Relaxed structures: Pb2ZrTiO6

One point defect at a time was put into Pb2ZrTiO6: O vacancy (next to 2 Zr); Pb vacancy. The perfect cell has 30 atoms. Its lattice was held, and the atoms relaxed.

A neutral O vacancy (next to 2 Zr) in Pb2ZrTiO6 (Amm2), 30-atom cell, relaxed in PBEsol (VASP):
29
Lattice="4.0209 -4.0041 4.1834 -4.0209 4.0041 4.1834 -4.0209 -8.0082 0" pbc="T T T"
Ti -2.01 -4.004 0.323
O -2.01 -4.004 2.1
O -2.15 -7.981 2.177
O -1.871 -0.028 2.177
Pb -3.952 -6.209 2.53
Pb -0.069 -1.799 2.53
Pb -0.011 -6.177 2.612
Pb -4.009 -1.831 2.612
O -2.03 -6.085 4.149
O 0.01 -4.107 4.085
O -4.031 -3.902 4.085
O -1.991 -1.924 4.149
O -1.981 -9.936 4.193
O -0.025 -7.988 4.208
O 2.049 -6.071 4.188
O -6.07 -1.937 4.188
O -3.996 -0.02 4.208
O 0 0 4.189
O -2.04 1.928 4.193
Zr -5.99 -4.037 4.394
Zr -2.01 -4.004 4.436
Zr 1.969 -3.971 4.394
Ti -2.013 -8.008 4.518
Ti -2.008 0 4.518
O -2.082 -7.98 6.311
O -1.939 -0.028 6.311
O -2.01 -4.004 6.41
Pb -3.98 -6.016 6.827
Pb -0.041 -1.992 6.827

A neutral Pb vacancy in Pb2ZrTiO6 (Amm2), 30-atom cell, relaxed in PBEsol (VASP):
29
Lattice="4.0209 -4.0041 4.1834 -4.0209 4.0041 4.1834 -4.0209 -8.0082 0" pbc="T T T"
O 0.017 -0.275 0.169
Ti -2.131 -3.944 0.401
O -1.598 -8.429 2.107
O -2.002 -3.666 2.156
Pb 0.054 -6.277 2.366
Pb 0.442 -2.072 2.416
O -2.085 -0.318 2.381
Pb -4.21 -1.771 2.534
O 1.876 -6.053 3.929
O -2.024 -6.048 4.04
O -4.062 -3.578 3.989
O 0.176 -0.215 4.012
O -2.022 1.848 4.006
O -4.347 -0.03 4.118
Zr -2.062 -4.002 4.235
O 0.018 -3.867 4.184
O -1.8 -9.988 4.322
O -0.097 -7.89 4.321
Zr -5.96 -4.17 4.284
O -6.379 -1.942 4.281
Ti -1.589 -0.045 4.316
Ti -2.001 -7.83 4.52
Zr 2.037 -4.043 4.63
O -2.019 -1.84 4.707
O -2.336 -7.673 6.302
O -2.587 -4.345 6.254
O -1.444 0.468 6.255
Pb -0.068 -2.078 6.814
Pb -4.068 -5.898 7.067
